Relaxed structures: SnO2

Shear strain was applied to SnO2 between [001] and [100]. The strain is the decrease of the right angle between them, in hundredths of a radian. Only the atoms relaxed in the strained cells.

SnO2 (P42/mnm), +1.2% shear strain between [001] and [100], relaxed in PBEsol (VASP):
{"group": "P2_1/c", "cell": {"a": 3.217, "b": 4.773, "c": 5.724, "beta": 123.5}, "sites": [["O", "4e", 0.3077, 0.6937, 0.3062], ["Sn", "2a", 0, 0, 0]]}

SnO2 (P42/mnm), +2.4% shear strain between [001] and [100], relaxed in PBEsol (VASP):
{"group": "P2_1/c", "cell": {"a": 3.217, "b": 4.773, "c": 5.692, "beta": 123.03}, "sites": [["O", "4e", 0.309, 0.6934, 0.3059], ["Sn", "2a", 0, 0, 0]]}

SnO2 (P42/mnm), +3.6% shear strain between [001] and [100], relaxed in PBEsol (VASP):
{"group": "P2_1/c", "cell": {"a": 3.217, "b": 4.773, "c": 5.66, "beta": 122.55}, "sites": [["O", "4e", 0.3102, 0.6931, 0.3055], ["Sn", "2a", 0, 0, 0]]}
